Relaxed structures: SnSi3C4

One point defect at a time was put into SnSi3C4: C vacancy (site 2 of 4); Sn-on-Si antisite (site 1 of 3); Sn vacancy. The perfect cell has 32 atoms. Its lattice was held, and the atoms relaxed.

A neutral C vacancy (site 2 of 4) in SnSi3C4 (P3m1), 32-atom cell, spin-polarized, relaxed in PBEsol (VASP):
{"group": "P3m1", "cell": {"a": 6.393, "c": 10.548}, "sites": [["C", "1b", "1/3", "2/3", 0.0211], ["C", "1b", "1/3", "2/3", 0.4928], ["C", "1c", "2/3", "1/3", 0.2557], ["C", "3d", 0.1669, 0.3337, 0.2569], ["C", "3d", 0.3342, 0.1671, 0.0221], ["C", "3d", 0.3357, 0.1679, 0.4924], ["C", "3d", 0.5013, 0.0025, 0.7274], ["Si", "1a", 0, 0, 0.5416], ["Si", "1b", "1/3", "2/3", 0.3137], ["Si", "1c", "2/3", "1/3", 0.0749], ["Si", "3d", 0.0005, 0.5002, 0.5509], ["Si", "3d", 0.1665, 0.333, 0.0767], ["Si", "3d", 0.3336, 0.1668, 0.3123], ["Sn", "1b", "1/3", "2/3", 0.8141], ["Sn", "3d", 0.3115, 0.1558, 0.8119]]}

A neutral Sn-on-Si antisite (site 1 of 3) in SnSi3C4 (P3m1), 32-atom cell, relaxed in PBEsol (VASP):
{"group": "P3m1", "cell": {"a": 6.393, "c": 10.548}, "sites": [["C", "1a", 0, 0, 0.2748], ["C", "1b", "1/3", "2/3", 0.7236], ["C", "1c", "2/3", "1/3", 0.021], ["C", "1c", "2/3", "1/3", 0.4919], ["C", "3d", 0.0008, 0.5004, 0.2556], ["C", "3d", 0.1679, 0.3358, 0.495], ["C", "3d", 0.18, 0.36, 0.0129], ["C", "3d", 0.3347, 0.1673, 0.7262], ["Si", "1b", "1/3", "2/3", 0.5515], ["Si", "1c", "2/3", "1/3", 0.3126], ["Si", "3d", 0.0039, 0.502, 0.0748], ["Si", "3d", 0.1678, 0.3357, 0.3177], ["Si", "3d", 0.3341, 0.1671, 0.5509], ["Sn", "1a", 0, 0, 0.076], ["Sn", "1c", "2/3", "1/3", 0.8138], ["Sn", "3d", 0.1681, 0.3362, 0.8091]]}

A neutral Sn vacancy in SnSi3C4 (P3m1), 32-atom cell, spin-polarized, relaxed in PBEsol (VASP):
{"group": "P3m1", "cell": {"a": 6.393, "c": 10.548}, "sites": [["C", "1a", 0, 0, 0.7254], ["C", "1b", "1/3", "2/3", 0.0357], ["C", "1b", "1/3", "2/3", 0.4902], ["C", "1c", "2/3", "1/3", 0.2558], ["C", "3d", 0.0134, 0.5067, 0.7265], ["C", "3d", 0.1661, 0.3323, 0.2561], ["C", "3d", 0.3327, 0.1664, 0.4921], ["C", "3d", 0.3333, 0.1666, 0.0199], ["Si", "1a", 0, 0, 0.5496], ["Si", "1b", "1/3", "2/3", 0.3104], ["Si", "1c", "2/3", "1/3", 0.0756], ["Si", "3d", 0.0019, 0.5009, 0.5501], ["Si", "3d", 0.1667, 0.3333, 0.0746], ["Si", "3d", 0.3331, 0.1666, 0.3128], ["Sn", "3d", 0.3318, 0.1659, 0.8135]]}
